Relaxed structures: SnGe4Se5

In SnGe4Se5, every Sn atom was replaced by Mn, Cu or Pb. Each began in the structure of SnGe4Se5, and the atoms and the lattice relaxed within its symmetry.

MnGe4Se5 (Immm), spin-polarized, unstable to distortion according to a learned potential, relaxed in PBEsol (VASP):
{"group": "Immm", "cell": {"a": 3.902, "b": 5.525, "c": 19.505}, "sites": [["Ge", "4i", 0, 0, 0.1995], ["Ge", "4i", 0, 0, 0.401], ["Mn", "2a", 0, 0, 0], ["Se", "2d", 0, 0.5, 0], ["Se", "4j", 0, 0.5, 0.2002], ["Se", "4j", 0, 0.5, 0.406]]}

CuGe4Se5 (Immm), unstable to distortion according to a learned potential, relaxed in PBEsol (VASP):
{"group": "Immm", "cell": {"a": 3.851, "b": 5.437, "c": 19.222}, "sites": [["Cu", "2a", 0, 0, 0], ["Ge", "4i", 0, 0, 0.1939], ["Ge", "4i", 0, 0, 0.4014], ["Se", "2d", 0, 0.5, 0], ["Se", "4j", 0, 0.5, 0.2003], ["Se", "4j", 0, 0.5, 0.4077]]}

PbGe4Se5 (Immm), unstable to distortion according to a learned potential, relaxed in PBEsol (VASP):
{"group": "Immm", "cell": {"a": 3.996, "b": 5.701, "c": 20.17}, "sites": [["Ge", "4i", 0, 0, 0.2033], ["Ge", "4i", 0, 0, 0.3975], ["Pb", "2a", 0, 0, 0], ["Se", "2d", 0, 0.5, 0], ["Se", "4j", 0, 0.5, 0.1972], ["Se", "4j", 0, 0.5, 0.3887]]}
